CsRb3As4H4 (P1)

CsRb3As4H4 was modelled from CsAsH (C2/m) by replacing 75% of the Cs by Rb in an ordered pattern.

We optimised the atoms and lattice with plane-wave HSE06 in our DFT code. For comparison we relaxed it with r2SCAN (our DFT code).

Computing times, on virtual CPUs of a shared AMD EPYC server
Method | k-points | One run
HSE06 (our DFT code) | 3×3×3 | 79 s on 2 CPUs
r2SCAN (our DFT code) | 4×4×4 | 2.2 min on 1 CPU
r2SCAN+D4 (our DFT code) | 4×4×4 | 73 s on 1 CPU
TASK (GPAW) | 4×4×4 | not given
SOGGA11-X (VASP) | 3×2×2 | not given
One run is the wall time to compute the 12-atom cell from scratch, at fixed geometry with those k-points, plus any analysis of its bands, orbitals and charges, which differs between methods. Semilocal runs correct the energies, forces and stresses of HSE06 (our DFT code) for a coarse k-mesh, and a single run's time leaves them out.

The HSE06 k-mesh is coarse, which can put its gap about 0.05 eV off.

data_CsRb3As4H4
_symmetry_space_group_name_H-M 'P1'
_symmetry_Int_Tables_number 1
_cell_length_a 6.704
_cell_length_b 7.407
_cell_length_c 7.426
_cell_angle_alpha 84.36
_cell_angle_beta 71.02
_cell_angle_gamma 73.7
loop_
_atom_site_label
_atom_site_fract_x
_atom_site_fract_y
_atom_site_fract_z
H1 0.317 0.6552 0.6968
H2 0.3289 0.1447 0.1817
H3 0.6833 0.3529 0.2991
H4 0.668 0.8556 0.8161
As1 0.155 0.2986 0.1189
As2 0.1419 0.8044 0.6308
As3 0.8413 0.7008 0.8795
As4 0.8527 0.2015 0.3698
Rb1 0.75 0.1999 0.9248
Rb2 0.7498 0.6964 0.4293
Rb3 0.2479 0.7992 0.077
Cs1 0.2641 0.291 0.5761

Property | HSE06 | r2SCAN
Band gap (eV) | 0.99 | 0.66
Formation energy (eV/atom) | −0.325 | −0.387
Volume per atom (Å³) | 27.89 | 27.18
Harmonic-mean electron mass (m_e) | n/a | 0.441

In HSE06 the gap is indirect. SOGGA11-X typically makes a semiconductor's gap 1.6 eV too wide. The hybrid SOGGA11-X in the program VASP disagrees on the band gap, giving 2.43 eV. TASK in the program GPAW disagrees on the band gap, giving 1.79 eV. The machine-learned potential SevenNet-l3i5 has no result, as it relaxes the crystal to another structure.

At 0 K, HSE06 finds no imaginary vibration at the zone centre. Its HSE06 energy of mixing from CsAsH and RbAsH in the C2/m structure is +3 meV/atom.